Relaxed structures: MgLu2Ga

Films of MgLu2Ga with (110) faces were cut to different thicknesses. Each has the bulk's composition, and bare surfaces. The in-plane lattice was held at the bulk's, and all atoms relaxed.

The (110) surface of MgLu2Ga (Fm-3m), 5.0 Å film, relaxed in PBEsol (VASP):
8
Lattice="4.9821 0 0 0 7.0458 0 0 0 15.491" pbc="T T F"
Mg 2.491 3.523 5.854
Ga 2.491 0 6.571
Lu 0 1.696 6.716
Lu 0 5.35 6.716
Lu 2.491 1.827 8.775
Lu 2.491 5.219 8.775
Ga 0 3.523 8.92
Mg 0 0 9.637

The (110) surface of MgLu2Ga (Fm-3m), 7.5 Å film, relaxed in PBEsol (VASP):
12
Lattice="4.9821 0 0 0 7.0458 0 0 0 17.9819" pbc="T T F"
Mg 2.491 3.523 6.026
Lu 0 1.759 6.566
Lu 0 5.287 6.566
Ga 2.491 0 6.684
Mg 0 0 8.991
Lu 2.491 1.887 8.991
Ga 0 3.523 8.991
Lu 2.491 5.159 8.991
Ga 2.491 0 11.298
Lu 0 1.759 11.416
Lu 0 5.287 11.416
Mg 2.491 3.523 11.956

The (110) surface of MgLu2Ga (Fm-3m), 10.0 Å film, relaxed in PBEsol (VASP):
16
Lattice="4.9821 0 0 0 7.0458 0 0 0 20.4729" pbc="T T F"
Mg 2.491 3.523 5.863
Ga 2.491 0 6.605
Lu 0 1.772 6.567
Lu 0 5.274 6.567
Lu 2.491 1.835 8.905
Lu 2.491 5.211 8.905
Mg 0 0 9.049
Ga 0 3.523 9.126
Ga 2.491 0 11.347
Mg 2.491 3.523 11.424
Lu 0 1.688 11.568
Lu 0 5.358 11.568
Lu 2.491 1.751 13.906
Ga 0 3.523 13.868
Lu 2.491 5.295 13.906
Mg 0 0 14.609
